Relaxed structures: SrW4O12

One point defect at a time was put into SrW4O12: O vacancy; W vacancy; O interstitial. The perfect cell has 34 atoms. Its lattice was held, and the atoms relaxed.

SrW4O12 (Im-3m), relaxed in r2SCAN:
{"group": "Im-3m", "cell": {"a": 7.683}, "sites": [["O", "24h", 0, 0.2465, 0.2465], ["Sr", "2a", 0, 0, 0], ["W", "8c", 0.25, 0.25, 0.25]]}

SrW4O12 (Im-3m), relaxed in PBEsol:
{"group": "Im-3m", "cell": {"a": 7.678}, "sites": [["O", "24h", 0, 0.2465, 0.2465], ["Sr", "2a", 0, 0, 0], ["W", "8c", 0.25, 0.25, 0.25]]}

A neutral O vacancy in SrW4O12 (Im-3m), 34-atom cell, relaxed in r2SCAN:
{"group": "Amm2", "cell": {"a": 7.683, "b": 10.865, "c": 10.865}, "sites": [["O", "2a", 0, 0, 0.2456], ["O", "2b", 0.5, 0, 0.2534], ["O", "2b", 0.5, 0, 0.7626], ["O", "4d", 0, 0.249, 0.5045], ["O", "4e", 0.5, 0.25, 0.9951], ["O", "8f", 0.2303, 0.1226, 0.8736], ["O", "8f", 0.2474, 0.1235, 0.1222], ["O", "8f", 0.2527, 0.1233, 0.3764], ["O", "8f", 0.2578, 0.1218, 0.6245], ["Sr", "2a", 0, 0, 0.0064], ["Sr", "2b", 0.5, 0, 0.4945], ["W", "4c", 0.2502, 0, 0.2494], ["W", "4c", 0.26, 0, 0.7505], ["W", "8f", 0.2487, 0.2496, 0.4996]]}

A neutral O vacancy in SrW4O12 (Im-3m), 34-atom cell, relaxed in PBEsol:
{"group": "Amm2", "cell": {"a": 7.678, "b": 10.858, "c": 10.858}, "sites": [["O", "2a", 0, 0, 0.2459], ["O", "2b", 0.5, 0, 0.2532], ["O", "2b", 0.5, 0, 0.76], ["O", "4d", 0, 0.2494, 0.5038], ["O", "4e", 0.5, 0.2498, 0.4958], ["O", "8f", 0.2308, 0.1224, 0.8737], ["O", "8f", 0.2471, 0.1235, 0.1223], ["O", "8f", 0.253, 0.1233, 0.3765], ["O", "8f", 0.2567, 0.1219, 0.6246], ["Sr", "2a", 0, 0, 0.0075], ["Sr", "2b", 0.5, 0, 0.494], ["W", "4c", 0.2502, 0, 0.2494], ["W", "4c", 0.2596, 0, 0.7505], ["W", "8f", 0.2487, 0.2495, 0.4997]]}

A neutral W vacancy in SrW4O12 (Im-3m), 34-atom cell, relaxed in r2SCAN:
{"group": "R-3m", "cell": {"a": 10.865, "c": 13.307}, "sites": [["O", "18h", 0.082, 0.164, 0.9157], ["O", "18h", 0.0882, 0.1763, 0.4111], ["O", "36i", 0.0024, 0.2468, 0.752], ["Sr", "6c", 0, 0, 0.2765], ["W", "3a", 0, 0, 0], ["W", "9d", 0, 0.5, 0.5], ["W", "9e", 0, 0.5, 0]]}

A neutral W vacancy in SrW4O12 (Im-3m), 34-atom cell, relaxed in PBEsol:
{"group": "R-3m", "cell": {"a": 10.858, "c": 13.298}, "sites": [["O", "18h", 0.0822, 0.1643, 0.9158], ["O", "18h", 0.0878, 0.1756, 0.4113], ["O", "36i", 0.0021, 0.2467, 0.7519], ["Sr", "6c", 0, 0, 0.2783], ["W", "3a", 0, 0, 0], ["W", "9d", 0, 0.5, 0.5], ["W", "9e", 0, 0.5, 0]]}

A neutral O interstitial in SrW4O12 (Im-3m), 34-atom cell, relaxed in r2SCAN:
{"group": "P4/mmm", "cell": {"a": 7.683, "c": 7.683}, "sites": [["O", "1b", 0, 0, 0.5], ["O", "4j", 0.248, 0.248, 0], ["O", "4k", 0.2547, 0.2547, 0.5], ["O", "8s", 0, 0.2493, 0.2424], ["O", "8t", 0.2538, 0.5, 0.2541], ["Sr", "1a", 0, 0, 0], ["Sr", "1d", 0.5, 0.5, 0.5], ["W", "8r", 0.2497, 0.2497, 0.2502]]}

A neutral O interstitial in SrW4O12 (Im-3m), 34-atom cell, relaxed in PBEsol:
{"group": "P4/mmm", "cell": {"a": 7.678, "c": 7.678}, "sites": [["O", "1b", 0, 0, 0.5], ["O", "4j", 0.2477, 0.2477, 0], ["O", "4k", 0.2547, 0.2547, 0.5], ["O", "8s", 0, 0.2489, 0.2431], ["O", "8t", 0.2537, 0.5, 0.2539], ["Sr", "1a", 0, 0, 0], ["Sr", "1d", 0.5, 0.5, 0.5], ["W", "8r", 0.2498, 0.2498, 0.2501]]}
